Relaxed structures: MoWN2

The amount of Sn in MoWN2 was varied, by putting it in place of one Mo atom (site 1 of 2) in cells of 36 and 24 atoms. In each cell the atoms and the lattice relaxed.

Sn substituting for Mo (site 1 of 2) in MoWN2 (P-6m2), 11.1% Sn, relaxed in r2SCAN (VASP):
{"group": "P31m", "cell": {"a": 4.939, "c": 18.678}, "sites": [["Mo", "1a", 0, 0, 0.2693], ["Mo", "1a", 0, 0, 0.4234], ["Mo", "2b", "1/3", "2/3", 0.1268], ["Mo", "2b", "1/3", "2/3", 0.2751], ["Mo", "2b", "1/3", "2/3", 0.4281], ["N", "3c", 0, 0.3278, 0.9558], ["N", "3c", 0, 0.3326, 0.3487], ["N", "3c", 0, 0.3329, 0.5053], ["N", "3c", 0, 0.3336, 0.6612], ["N", "3c", 0, 0.3359, 0.8131], ["N", "3c", 0, 0.3425, 0.2027], ["Sn", "1a", 0, 0, 0.0602], ["W", "1a", 0, 0, 0.5787], ["W", "1a", 0, 0, 0.7354], ["W", "1a", 0, 0, 0.8878], ["W", "2b", "1/3", "2/3", 0.5823], ["W", "2b", "1/3", "2/3", 0.7371], ["W", "2b", "1/3", "2/3", 0.8929]]}

Sn substituting for Mo (site 1 of 2) in MoWN2 (P-6m2), 11.1% Sn, relaxed in PBEsol (VASP):
{"group": "P31m", "cell": {"a": 4.914, "c": 18.489}, "sites": [["Mo", "1a", 0, 0, 0.2686], ["Mo", "1a", 0, 0, 0.4234], ["Mo", "2b", "1/3", "2/3", 0.1257], ["Mo", "2b", "1/3", "2/3", 0.2741], ["Mo", "2b", "1/3", "2/3", 0.4273], ["N", "3c", 0, 0.3284, 0.9579], ["N", "3c", 0, 0.3328, 0.5043], ["N", "3c", 0, 0.3329, 0.3481], ["N", "3c", 0, 0.3336, 0.6614], ["N", "3c", 0, 0.3358, 0.8143], ["N", "3c", 0, 0.3421, 0.201], ["Sn", "1a", 0, 0, 0.0611], ["W", "1a", 0, 0, 0.579], ["W", "1a", 0, 0, 0.7361], ["W", "1a", 0, 0, 0.8893], ["W", "2b", "1/3", "2/3", 0.5818], ["W", "2b", "1/3", "2/3", 0.7377], ["W", "2b", "1/3", "2/3", 0.8941]]}

Sn substituting for Mo (site 1 of 2) in MoWN2 (P-6m2), 16.7% Sn, relaxed in r2SCAN (VASP):
24
Lattice="2.8835 0 0 -1.4417 2.4972 0 0 0 35.5619" pbc="T T T"
Sn 1.367 0.803 1.534
N 1.367 0.803 3.793
Mo 1.367 2.467 5.006
N 1.367 0.803 6.414
Mo 1.367 2.467 7.831
N 1.367 0.803 9.266
W 1.367 2.467 10.679
N 1.367 0.803 12.117
W 1.367 2.467 13.558
N 1.367 0.803 15.009
W 1.367 2.467 16.436
N 1.367 0.803 17.818
Mo 1.367 2.467 19.3
N 1.367 0.803 20.711
Mo 1.367 2.467 22.134
N 1.367 0.803 23.542
Mo 1.367 2.467 24.965
N 1.367 0.803 26.45
W 1.367 2.467 27.829
N 1.367 0.803 29.307
W 1.367 2.467 30.701
N 1.367 0.803 32.138
W 1.367 2.467 33.564
N 1.367 0.803 34.776

Sn substituting for Mo (site 1 of 2) in MoWN2 (P-6m2), 16.7% Sn, relaxed in PBEsol (VASP):
24
Lattice="2.8674 0 0 -1.4337 2.4832 0 0 0 35.3741" pbc="T T T"
Sn 1.36 0.798 1.527
N 1.36 0.798 3.782
Mo 1.36 2.454 4.991
N 1.36 0.798 6.386
Mo 1.36 2.454 7.797
N 1.36 0.798 9.209
W 1.36 2.454 10.628
N 1.36 0.798 12.058
W 1.36 2.454 13.493
N 1.36 0.798 14.938
W 1.36 2.454 16.356
N 1.36 0.798 17.742
Mo 1.36 2.454 19.2
N 1.36 0.798 20.602
Mo 1.36 2.454 22.015
N 1.36 0.798 23.412
Mo 1.36 2.454 24.827
N 1.36 0.798 26.286
W 1.36 2.454 27.67
N 1.36 0.798 29.144
W 1.36 2.454 30.53
N 1.36 0.798 31.964
W 1.36 2.454 33.379
N 1.36 0.798 34.591
